Relaxed structures: ScAl3

Hydrostatic pressure was applied to ScAl3. The atoms and the lattice relaxed at each pressure.

ScAl3 (Pm-3m), relaxed in LAK (VASP):
{"group": "Pm-3m", "cell": {"a": 4.099}, "sites": [["Al", "3c", 0, 0.5, 0.5], ["Sc", "1a", 0, 0, 0]]}

ScAl3 (Pm-3m), at 5 GPa, relaxed in PBEsol (VASP):
{"group": "Pm-3m", "cell": {"a": 4.006}, "sites": [["Al", "3c", 0, 0.5, 0.5], ["Sc", "1a", 0, 0, 0]]}

ScAl3 (Pm-3m), at 5 GPa, relaxed in PBE (GPAW):
{"group": "Pm-3m", "cell": {"a": 4.036}, "sites": [["Al", "3c", 0, 0.5, 0.5], ["Sc", "1a", 0, 0, 0]]}

ScAl3 (Pm-3m), at 5 GPa, relaxed in LAK (VASP):
{"group": "Pm-3m", "cell": {"a": 4.036}, "sites": [["Al", "3c", 0, 0.5, 0.5], ["Sc", "1a", 0, 0, 0]]}

ScAl3 (Pm-3m), at 10 GPa, relaxed in PBEsol (VASP):
{"group": "Pm-3m", "cell": {"a": 3.952}, "sites": [["Al", "3c", 0, 0.5, 0.5], ["Sc", "1a", 0, 0, 0]]}

ScAl3 (Pm-3m), at 10 GPa, relaxed in PBE (GPAW):
{"group": "Pm-3m", "cell": {"a": 3.978}, "sites": [["Al", "3c", 0, 0.5, 0.5], ["Sc", "1a", 0, 0, 0]]}

ScAl3 (Pm-3m), at 10 GPa, relaxed in LAK (VASP):
{"group": "Pm-3m", "cell": {"a": 3.983}, "sites": [["Al", "3c", 0, 0.5, 0.5], ["Sc", "1a", 0, 0, 0]]}

ScAl3 (Pm-3m), at 15 GPa, relaxed in PBEsol (VASP):
{"group": "Pm-3m", "cell": {"a": 3.904}, "sites": [["Al", "3c", 0, 0.5, 0.5], ["Sc", "1a", 0, 0, 0]]}

ScAl3 (Pm-3m), at 15 GPa, relaxed in PBE (GPAW):
{"group": "Pm-3m", "cell": {"a": 3.929}, "sites": [["Al", "3c", 0, 0.5, 0.5], ["Sc", "1a", 0, 0, 0]]}

ScAl3 (Pm-3m), at 15 GPa, relaxed in LAK (VASP):
{"group": "Pm-3m", "cell": {"a": 3.934}, "sites": [["Al", "3c", 0, 0.5, 0.5], ["Sc", "1a", 0, 0, 0]]}

ScAl3 (Pm-3m), at 20 GPa, relaxed in PBEsol (VASP):
{"group": "Pm-3m", "cell": {"a": 3.863}, "sites": [["Al", "3c", 0, 0.5, 0.5], ["Sc", "1a", 0, 0, 0]]}

ScAl3 (Pm-3m), at 20 GPa, relaxed in PBE (GPAW):
{"group": "Pm-3m", "cell": {"a": 3.887}, "sites": [["Al", "3c", 0, 0.5, 0.5], ["Sc", "1a", 0, 0, 0]]}

ScAl3 (Pm-3m), at 20 GPa, relaxed in LAK (VASP):
{"group": "Pm-3m", "cell": {"a": 3.896}, "sites": [["Al", "3c", 0, 0.5, 0.5], ["Sc", "1a", 0, 0, 0]]}
